Relaxed structures: In5AlP2As4

A uniaxial stress strained In5AlP2As4 along [110]. Positive strain is tensile. The atoms and the rest of the lattice relaxed, so that the only stress is the imposed one.

In5AlP2As4 (P4mm), unstable to distortion according to a learned potential, relaxed in PBEsol (VASP):
{"group": "P4mm", "cell": {"a": 3.913, "c": 16.648}, "sites": [["Al", "1b", 0.5, 0.5, 0.3345], ["As", "1a", 0, 0, 0.0054], ["As", "1b", 0.5, 0.5, 0.1816], ["As", "1b", 0.5, 0.5, 0.4873], ["As", "1b", 0.5, 0.5, 0.8327], ["In", "1a", 0, 0, 0.1737], ["In", "1a", 0, 0, 0.4979], ["In", "1a", 0, 0, 0.8264], ["In", "1b", 0.5, 0.5, 0.0027], ["In", "1b", 0.5, 0.5, 0.6624], ["P", "1a", 0, 0, 0.3352], ["P", "1a", 0, 0, 0.6603]]}

In5AlP2As4 (P4mm), -2% uniaxial strain along [110], relaxed in PBEsol (VASP):
{"group": "Cmm2", "cell": {"a": 5.423, "b": 5.556, "c": 16.733}, "sites": [["Al", "2b", 0, 0.5, 0.6655], ["As", "2a", 0, 0, 0.994], ["As", "2b", 0, 0.5, 0.1669], ["As", "2b", 0, 0.5, 0.5132], ["As", "2b", 0, 0.5, 0.8177], ["In", "2a", 0, 0, 0.1742], ["In", "2a", 0, 0, 0.5019], ["In", "2a", 0, 0, 0.8267], ["In", "2b", 0, 0.5, 0.3375], ["In", "2b", 0, 0.5, 0.9978], ["P", "2a", 0, 0, 0.3399], ["P", "2a", 0, 0, 0.6647]]}

In5AlP2As4 (P4mm), -1% uniaxial strain along [110], relaxed in PBEsol (VASP):
{"group": "Cmm2", "cell": {"a": 5.478, "b": 5.547, "c": 16.69}, "sites": [["Al", "2b", 0, 0.5, 0.6656], ["As", "2a", 0, 0, 0.9945], ["As", "2b", 0, 0.5, 0.1672], ["As", "2b", 0, 0.5, 0.5129], ["As", "2b", 0, 0.5, 0.8182], ["In", "2a", 0, 0, 0.1737], ["In", "2a", 0, 0, 0.502], ["In", "2a", 0, 0, 0.8265], ["In", "2b", 0, 0.5, 0.3375], ["In", "2b", 0, 0.5, 0.9975], ["P", "2a", 0, 0, 0.3398], ["P", "2a", 0, 0, 0.6647]]}

In5AlP2As4 (P4mm), +1% uniaxial strain along [110], relaxed in PBEsol (VASP):
{"group": "Cmm2", "cell": {"a": 5.522, "b": 5.589, "c": 16.617}, "sites": [["Al", "2b", 0, 0.5, 0.3344], ["As", "2a", 0, 0, 0.0052], ["As", "2b", 0, 0.5, 0.1814], ["As", "2b", 0, 0.5, 0.4874], ["As", "2b", 0, 0.5, 0.8326], ["In", "2a", 0, 0, 0.1737], ["In", "2a", 0, 0, 0.4979], ["In", "2a", 0, 0, 0.8267], ["In", "2b", 0, 0.5, 0.0027], ["In", "2b", 0, 0.5, 0.6624], ["P", "2a", 0, 0, 0.3352], ["P", "2a", 0, 0, 0.6604]]}

In5AlP2As4 (P4mm), +2% uniaxial strain along [110], relaxed in PBEsol (VASP):
{"group": "Cmm2", "cell": {"a": 5.513, "b": 5.644, "c": 16.586}, "sites": [["Al", "2b", 0, 0.5, 0.3344], ["As", "2a", 0, 0, 0.0051], ["As", "2b", 0, 0.5, 0.1814], ["As", "2b", 0, 0.5, 0.4875], ["As", "2b", 0, 0.5, 0.8326], ["In", "2a", 0, 0, 0.1738], ["In", "2a", 0, 0, 0.4978], ["In", "2a", 0, 0, 0.8267], ["In", "2b", 0, 0.5, 0.0028], ["In", "2b", 0, 0.5, 0.6624], ["P", "2a", 0, 0, 0.3352], ["P", "2a", 0, 0, 0.6604]]}

In5AlP2As4 (P4mm), +2% uniaxial strain along [110], other dimensions held, relaxed in PBEsol (VASP):
{"group": "Cmm2", "cell": {"a": 5.534, "b": 5.644, "c": 16.652}, "sites": [["Al", "2b", 0, 0.5, 0.3344], ["As", "2a", 0, 0, 0.0056], ["As", "2b", 0, 0.5, 0.1818], ["As", "2b", 0, 0.5, 0.4871], ["As", "2b", 0, 0.5, 0.8324], ["In", "2a", 0, 0, 0.174], ["In", "2a", 0, 0, 0.4978], ["In", "2a", 0, 0, 0.8267], ["In", "2b", 0, 0.5, 0.0024], ["In", "2b", 0, 0.5, 0.6623], ["P", "2a", 0, 0, 0.3352], ["P", "2a", 0, 0, 0.6602]]}
